Relaxed structures: ZrTi2CrC4

Biaxial strain was applied to ZrTi2CrC4 in the (001) plane. Positive strain is tensile. Indices refer to the conventional cell of the ordered crystal (C2/m). The atoms and the rest of the lattice relaxed, so that the only stress is the imposed one.

ZrTi2CrC4 (C2/m), -1% biaxial strain in the (001) plane, spin-polarized, relaxed in PBEsol (VASP):
{"group": "C2/m", "cell": {"a": 10.053, "b": 3.057, "c": 5.319, "beta": 99.42}, "sites": [["C", "4i", 0.1229, 0.5, 0.891], ["C", "4i", 0.1307, 0, 0.3605], ["Cr", "2a", 0, 0, 0], ["Ti", "4i", 0.2469, 0, 0.7552], ["Zr", "2d", 0, 0.5, 0.5]]}

ZrTi2CrC4 (C2/m), -0.5% biaxial strain in the (001) plane, spin-polarized, relaxed in PBEsol (VASP):
{"group": "C2/m", "cell": {"a": 10.103, "b": 3.072, "c": 5.302, "beta": 99.4}, "sites": [["C", "4i", 0.1229, 0.5, 0.8911], ["C", "4i", 0.1306, 0, 0.361], ["Cr", "2a", 0, 0, 0], ["Ti", "4i", 0.2469, 0, 0.7545], ["Zr", "2d", 0, 0.5, 0.5]]}

ZrTi2CrC4 (C2/m), +0.5% biaxial strain in the (001) plane, spin-polarized, relaxed in PBEsol (VASP):
{"group": "C2/m", "cell": {"a": 10.205, "b": 3.103, "c": 5.271, "beta": 99.42}, "sites": [["C", "4i", 0.123, 0.5, 0.8912], ["C", "4i", 0.1304, 0, 0.3617], ["Cr", "2a", 0, 0, 0], ["Ti", "4i", 0.2468, 0, 0.7532], ["Zr", "2d", 0, 0.5, 0.5]]}

ZrTi2CrC4 (C2/m), +1% biaxial strain in the (001) plane, spin-polarized, relaxed in PBEsol (VASP):
{"group": "C2/m", "cell": {"a": 10.256, "b": 3.118, "c": 5.256, "beta": 99.45}, "sites": [["C", "4i", 0.123, 0.5, 0.8913], ["C", "4i", 0.1303, 0, 0.3621], ["Cr", "2a", 0, 0, 0], ["Ti", "4i", 0.2467, 0, 0.7527], ["Zr", "2d", 0, 0.5, 0.5]]}

ZrTi2CrC4 (C2/m), +1% biaxial strain in the (001) plane, other dimensions held, spin-polarized, relaxed in PBEsol (VASP):
{"group": "C2/m", "cell": {"a": 10.256, "b": 3.118, "c": 5.288, "beta": 99.5}, "sites": [["C", "4i", 0.1231, 0.5, 0.8911], ["C", "4i", 0.1303, 0, 0.362], ["Cr", "2a", 0, 0, 0], ["Ti", "4i", 0.2471, 0, 0.7532], ["Zr", "2d", 0, 0.5, 0.5]]}
